Relaxed structures: Ba2PbSnH8

In Ba2PbSnH8, every Pb atom was replaced by Ca, Sr, Cd or Hg. Each began in the structure of Ba2PbSnH8, and the atoms and the lattice relaxed within its symmetry.

Ba2PbSnH8 (P4mm), unstable to distortion according to a learned potential, relaxed in PBE+D3(BJ) (Quantum ESPRESSO):
{"group": "P4mm", "cell": {"a": 4.243, "c": 10.164}, "sites": [["Ba", "1a", 0, 0, 0.642], ["Ba", "1b", 0.5, 0.5, 0.3513], ["H", "1a", 0, 0, 0.3162], ["H", "1b", 0.5, 0.5, 0.6883], ["H", "2c", 0, 0.5, 0.1738], ["H", "2c", 0, 0.5, 0.5018], ["H", "2c", 0, 0.5, 0.8315], ["Pb", "1a", 0, 0, 0.1121], ["Sn", "1b", 0.5, 0.5, 0.8759]]}

Ba2CaSnH8 (P4mm), held on the lattice of Ba2PbSnH8, relaxed in PBE+D3(BJ) (Quantum ESPRESSO):
{"group": "P4mm", "cell": {"a": 4.24, "c": 10.213}, "sites": [["Ba", "1a", 0, 0, 0.6257], ["Ba", "1b", 0.5, 0.5, 0.3301], ["Ca", "1a", 0, 0, 0.0896], ["H", "1a", 0, 0, 0.3161], ["H", "1b", 0.5, 0.5, 0.7108], ["H", "2c", 0, 0.5, 0.1497], ["H", "2c", 0, 0.5, 0.5], ["H", "2c", 0, 0.5, 0.8673], ["Sn", "1b", 0.5, 0.5, 0.8936]]}
